Relaxed structures: Ba2PdSe

One point defect at a time was put into Ba2PdSe: Pd-on-Se antisite; Pd vacancy; Ba vacancy. The perfect cell has 28 atoms. Its lattice was held, and the atoms relaxed.

Ba2PdSe (R-3m), relaxed in PBEsol (VASP):
{"group": "R-3m", "cell": {"a": 4.555, "c": 22.658}, "sites": [["Ba", "6c", 0, 0, 0.2512], ["Pd", "3a", 0, 0, 0], ["Se", "3b", 0, 0, 0.5]]}

A neutral Pd-on-Se antisite in Ba2PdSe (R-3m), 28-atom cell, relaxed in PBEsol (VASP):
{"group": "R-3", "cell": {"a": 12.051, "c": 22.658}, "sites": [["Ba", "6c", 0, 0, 0.2516], ["Ba", "18f", 0.0471, 0.2366, 0.4164], ["Ba", "18f", 0.0482, 0.2387, 0.9182], ["Pd", "3a", 0, 0, 0], ["Pd", "3b", 0, 0, 0.5], ["Pd", "18f", 0.0444, 0.2382, 0.6672], ["Se", "18f", 0.0479, 0.2382, 0.1666]]}

A neutral Pd-on-Se antisite in Ba2PdSe (R-3m), 28-atom cell, relaxed in r2SCAN (VASP):
{"group": "R-3", "cell": {"a": 12.261, "c": 23.008}, "sites": [["Ba", "6c", 0, 0, 0.2488], ["Ba", "18f", 0.0473, 0.81, 0.9165], ["Ba", "18f", 0.048, 0.8095, 0.4177], ["Pd", "3a", 0, 0, 0], ["Pd", "3b", 0, 0, 0.5], ["Pd", "18f", 0.0452, 0.8072, 0.1669], ["Se", "18f", 0.0478, 0.8097, 0.6666]]}

A neutral Pd vacancy in Ba2PdSe (R-3m), 28-atom cell, spin-polarized, relaxed in PBEsol (VASP):
{"group": "R-3", "cell": {"a": 12.051, "c": 22.658}, "sites": [["Ba", "6c", 0, 0, 0.2519], ["Ba", "18f", 0.0469, 0.2368, 0.4147], ["Ba", "18f", 0.0499, 0.2488, 0.9163], ["Pd", "18f", 0.0494, 0.2414, 0.6668], ["Se", "3b", 0, 0, 0.5], ["Se", "18f", 0.0485, 0.2357, 0.1649]]}

A neutral Pd vacancy in Ba2PdSe (R-3m), 28-atom cell, spin-polarized, relaxed in r2SCAN (VASP):
{"group": "R-3", "cell": {"a": 12.261, "c": 23.008}, "sites": [["Ba", "6c", 0, 0, 0.2515], ["Ba", "18f", 0.0469, 0.81, 0.4151], ["Ba", "18f", 0.0496, 0.8018, 0.9161], ["Pd", "18f", 0.0493, 0.8081, 0.6668], ["Se", "3b", 0, 0, 0.5], ["Se", "18f", 0.0482, 0.8123, 0.1651]]}

A neutral Ba vacancy in Ba2PdSe (R-3m), 28-atom cell, spin-polarized, relaxed in PBEsol (VASP):
{"group": "R3", "cell": {"a": 12.051, "c": 22.658}, "sites": [["Ba", "3a", 0, 0, 0.463], ["Ba", "9b", 0.0467, 0.2403, 0.6312], ["Ba", "9b", 0.0524, 0.2378, 0.127], ["Ba", "9b", 0.1439, 0.7177, 0.9639], ["Ba", "9b", 0.1493, 0.7141, 0.4686], ["Pd", "3a", 0, 0, 0.7146], ["Pd", "9b", 0.0518, 0.2384, 0.3806], ["Pd", "9b", 0.1288, 0.7191, 0.7178], ["Se", "3a", 0, 0, 0.2129], ["Se", "9b", 0.0504, 0.2546, 0.8778], ["Se", "9b", 0.1433, 0.7141, 0.2144]]}

A neutral Ba vacancy in Ba2PdSe (R-3m), 28-atom cell, spin-polarized, relaxed in r2SCAN (VASP) (doubtful):
{"group": "R3", "cell": {"a": 12.261, "c": 23.008}, "sites": [["Ba", "3a", 0, 0, 0.5368], ["Ba", "9b", 0.0485, 0.8173, 0.1972], ["Ba", "9b", 0.0508, 0.8117, 0.7035], ["Ba", "9b", 0.1396, 0.4271, 0.0359], ["Ba", "9b", 0.1468, 0.4272, 0.5387], ["Pd", "3a", 0, 0, 0.2851], ["Pd", "9b", 0.0508, 0.7952, 0.9498], ["Pd", "9b", 0.146, 0.4281, 0.286], ["Se", "3a", 0, 0, 0.788], ["Se", "9b", 0.0467, 0.8093, 0.4521], ["Se", "9b", 0.1297, 0.4121, 0.7886]]}
